Relaxed structures: Cu6Zn

Films of Cu6Zn with (11-20) faces were cut to different thicknesses. Each has the bulk's composition, and bare surfaces. Indices refer to the conventional cell of the ordered crystal (R-3m). On the cubic axes of the simpler crystal in which Cu and Zn aren't told apart, (11-20) is of the type {110}. The in-plane lattice was held at the bulk's, and all atoms relaxed.

The (11-20) surface of Cu6Zn (R-3m), 3.8 Å film, relaxed in PBEsol (VASP):
21
Lattice="14.5219 0 0 -0.4488 4.3988 0 0 0 15.5528" pbc="T T F"
Zn 7.261 0 6.446
Cu 13.43 0.639 6.585
Cu 5.013 1.216 6.585
Cu 11.242 1.907 6.589
Cu 2.831 2.492 6.589
Cu 9.06 3.182 6.585
Cu 0.643 3.759 6.585
Cu 3.046 0.294 7.776
Cu 9.269 0.969 7.776
Cu 0.866 1.561 7.776
Zn 7.037 2.199 7.776
Cu 13.207 2.838 7.776
Cu 4.804 3.43 7.776
Cu 11.027 4.105 7.776
Cu 13.43 0.639 8.968
Cu 5.013 1.216 8.967
Cu 11.242 1.907 8.964
Cu 2.831 2.492 8.964
Cu 9.06 3.182 8.967
Cu 0.643 3.759 8.968
Zn 7.261 0 9.107

The (11-20) surface of Cu6Zn (R-3m), 5.1 Å film, relaxed in PBEsol (VASP):
28
Lattice="14.5219 0 0 -0.4488 4.3988 0 0 0 16.8293" pbc="T T F"
Zn 7.261 0 6.387
Cu 13.426 0.624 6.636
Cu 5.023 1.263 6.617
Cu 11.229 1.865 6.638
Cu 2.844 2.533 6.638
Cu 9.05 3.136 6.617
Cu 0.647 3.774 6.636
Zn 7.037 2.199 7.624
Cu 3.065 0.332 7.738
Cu 9.24 0.914 7.713
Cu 0.873 1.575 7.727
Cu 13.201 2.824 7.727
Cu 4.833 3.485 7.713
Cu 11.008 4.067 7.738
Cu 13.425 0.624 9.102
Cu 5.057 1.286 9.116
Cu 11.232 1.868 9.092
Cu 2.841 2.531 9.092
Cu 9.016 3.113 9.116
Cu 0.648 3.775 9.102
Zn 7.261 0 9.205
Cu 3.069 0.334 10.191
Cu 9.275 0.936 10.213
Cu 0.871 1.575 10.193
Cu 13.202 2.824 10.193
Cu 4.799 3.463 10.213
Cu 11.004 4.065 10.191
Zn 7.037 2.199 10.442

The (11-20) surface of Cu6Zn (R-3m), 6.4 Å film, relaxed in PBEsol (VASP):
35
Lattice="14.5219 0 0 -0.4488 4.3988 0 0 0 18.1057" pbc="T T F"
Zn 7.261 0 6.31
Cu 13.427 0.623 6.629
Cu 5.009 1.252 6.586
Cu 11.237 1.864 6.628
Cu 2.836 2.534 6.628
Cu 9.064 3.147 6.586
Cu 0.646 3.776 6.629
Zn 7.037 2.199 7.61
Cu 9.253 0.915 7.727
Cu 4.82 3.484 7.727
Cu 3.063 0.337 7.764
Cu 0.873 1.578 7.763
Cu 13.201 2.821 7.763
Cu 11.01 4.062 7.764
Zn 7.261 0 9.053
Cu 13.425 0.623 9.053
Cu 5.053 1.297 9.053
Cu 11.224 1.86 9.053
Cu 2.849 2.539 9.053
Cu 9.021 3.102 9.053
Cu 0.648 3.776 9.053
Cu 3.063 0.337 10.342
Cu 0.873 1.578 10.343
Cu 13.201 2.821 10.343
Cu 11.01 4.062 10.342
Cu 9.253 0.915 10.379
Cu 4.82 3.484 10.379
Zn 7.037 2.199 10.496
Cu 13.427 0.623 11.476
Cu 5.009 1.252 11.52
Cu 11.237 1.864 11.478
Cu 2.836 2.534 11.478
Cu 9.064 3.147 11.52
Cu 0.646 3.776 11.476
Zn 7.261 0 11.796
